Relaxed structures: BaO

Hydrostatic pressure was applied to BaO. The atoms and the lattice relaxed at each pressure.

BaO (P63/mmc), relaxed in PBEsol (GPAW):
{"group": "P6_3/mmc", "cell": {"a": 3.771, "c": 6.568}, "sites": [["Ba", "2c", "1/3", "2/3", 0.25], ["O", "2a", 0, 0, 0]]}

BaO (P63/mmc), relaxed in LDA (VASP):
{"group": "P6_3/mmc", "cell": {"a": 3.705, "c": 6.477}, "sites": [["Ba", "2c", "1/3", "2/3", 0.25], ["O", "2a", 0, 0, 0]]}

BaO (P63/mmc), at 4 GPa, relaxed in HSE06 (VASP):
{"group": "P6_3/mmc", "cell": {"a": 3.715, "c": 6.502}, "sites": [["Ba", "2c", "1/3", "2/3", 0.25], ["O", "2a", 0, 0, 0]]}

BaO (P63/mmc), at 4 GPa, relaxed in PBEsol (GPAW):
{"group": "P6_3/mmc", "cell": {"a": 3.707, "c": 6.479}, "sites": [["Ba", "2c", "1/3", "2/3", 0.25], ["O", "2a", 0, 0, 0]]}

BaO (P63/mmc), at 4 GPa, relaxed in r2SCAN (VASP):
{"group": "P6_3/mmc", "cell": {"a": 3.721, "c": 6.525}, "sites": [["Ba", "2c", "1/3", "2/3", 0.25], ["O", "2a", 0, 0, 0]]}

BaO (P63/mmc), at 4 GPa, relaxed in LDA (VASP):
{"group": "P6_3/mmc", "cell": {"a": 3.648, "c": 6.399}, "sites": [["Ba", "2c", "1/3", "2/3", 0.25], ["O", "2a", 0, 0, 0]]}

BaO (P63/mmc), at 8 GPa, relaxed in HSE06 (VASP):
{"group": "P6_3/mmc", "cell": {"a": 3.662, "c": 6.427}, "sites": [["Ba", "2c", "1/3", "2/3", 0.25], ["O", "2a", 0, 0, 0]]}

BaO (P63/mmc), at 8 GPa, relaxed in PBEsol (GPAW):
{"group": "P6_3/mmc", "cell": {"a": 3.655, "c": 6.407}, "sites": [["Ba", "2c", "1/3", "2/3", 0.25], ["O", "2a", 0, 0, 0]]}

BaO (P63/mmc), at 8 GPa, relaxed in r2SCAN (VASP):
{"group": "P6_3/mmc", "cell": {"a": 3.668, "c": 6.451}, "sites": [["Ba", "2c", "1/3", "2/3", 0.25], ["O", "2a", 0, 0, 0]]}

BaO (P63/mmc), at 8 GPa, relaxed in LDA (VASP):
{"group": "P6_3/mmc", "cell": {"a": 3.6, "c": 6.334}, "sites": [["Ba", "2c", "1/3", "2/3", 0.25], ["O", "2a", 0, 0, 0]]}

BaO (P63/mmc), at 12 GPa, relaxed in HSE06 (VASP):
{"group": "P6_3/mmc", "cell": {"a": 3.616, "c": 6.365}, "sites": [["Ba", "2c", "1/3", "2/3", 0.25], ["O", "2a", 0, 0, 0]]}

BaO (P63/mmc), at 12 GPa, relaxed in PBEsol (GPAW):
{"group": "P6_3/mmc", "cell": {"a": 3.61, "c": 6.347}, "sites": [["Ba", "2c", "1/3", "2/3", 0.25], ["O", "2a", 0, 0, 0]]}

BaO (P63/mmc), at 12 GPa, relaxed in r2SCAN (VASP):
{"group": "P6_3/mmc", "cell": {"a": 3.622, "c": 6.39}, "sites": [["Ba", "2c", "1/3", "2/3", 0.25], ["O", "2a", 0, 0, 0]]}

BaO (P63/mmc), at 12 GPa, relaxed in LDA (VASP):
{"group": "P6_3/mmc", "cell": {"a": 3.559, "c": 6.279}, "sites": [["Ba", "2c", "1/3", "2/3", 0.25], ["O", "2a", 0, 0, 0]]}

BaO (P63/mmc), at 16 GPa, relaxed in HSE06 (VASP):
{"group": "P6_3/mmc", "cell": {"a": 3.577, "c": 6.312}, "sites": [["Ba", "2c", "1/3", "2/3", 0.25], ["O", "2a", 0, 0, 0]]}

BaO (P63/mmc), at 16 GPa, relaxed in PBEsol (GPAW):
{"group": "P6_3/mmc", "cell": {"a": 3.571, "c": 6.294}, "sites": [["Ba", "2c", "1/3", "2/3", 0.25], ["O", "2a", 0, 0, 0]]}

BaO (P63/mmc), at 16 GPa, relaxed in r2SCAN (VASP):
{"group": "P6_3/mmc", "cell": {"a": 3.583, "c": 6.337}, "sites": [["Ba", "2c", "1/3", "2/3", 0.25], ["O", "2a", 0, 0, 0]]}

BaO (P63/mmc), at 16 GPa, relaxed in LDA (VASP):
{"group": "P6_3/mmc", "cell": {"a": 3.523, "c": 6.231}, "sites": [["Ba", "2c", "1/3", "2/3", 0.25], ["O", "2a", 0, 0, 0]]}
